Ca2SbNbO6 (P4/mmm)

Ca2SbNbO6 was built from Ca2BiNbO6 (P4/mmm; itself made from SrTiO3 by substitution) by replacing Bi by Sb.

Method
VASP relaxed the cell in PBE, with PBE PAW potentials (O, Ca_sv, Nb_sv, Sb), a 520 eV cutoff, Gaussian smearing of 0.1 eV. A copy was also relaxed with the machine-learned potential MACE-MPA-0.

Computing times, on virtual CPUs of a shared server
Method | k-points | One run
PBE (VASP) | 8×8×4 | 2.9 min on 1 CPU
MACE-MPA-0 | n/a | under 1 s on 1 CPU
One run is the wall time to compute the 10-atom cell from scratch, at fixed geometry with those k-points, plus any analysis of its bands, orbitals and charges, which differs between methods.

A machine-learned potential finds that this structure, once disturbed, distorts and gains at least 240 meV per atom. The density of states is a broadened average over interpolated bands, and can be 20% or more from the value at the Fermi level itself.

Properties
Property | PBE | MACE-MPA-0
Formation energy (eV/atom) | −2.251 | −2.363
Volume per atom (Å³) | 14.12 | 14.10
Density of states at E_F (states/eV per atom) | 0.28 | n/a

It has no band gap in PBE, and the states at the Fermi level are mainly Nb d and O p.

Stability
At 0 K, MACE-MPA-0 finds it unstable, with imaginary vibration at the zone centre (down to 160i cm⁻¹).

Structure
The crystal is tetragonal (P4/mmm). Its primitive cell in POSCAR format:
Ca2SbNbO6
1.0
4.1402 0 0
0 4.1402 0
0 0 8.2381
O Ca Nb Sb
6 2 1 1
Direct
0 0.5 0
0.5 0 0
0.5 0.5 0.7642
0 0.5 0.5
0.5 0 0.5
0.5 0.5 0.2358
0 0 0.758
0 0 0.242
0.5 0.5 0
0.5 0.5 0.5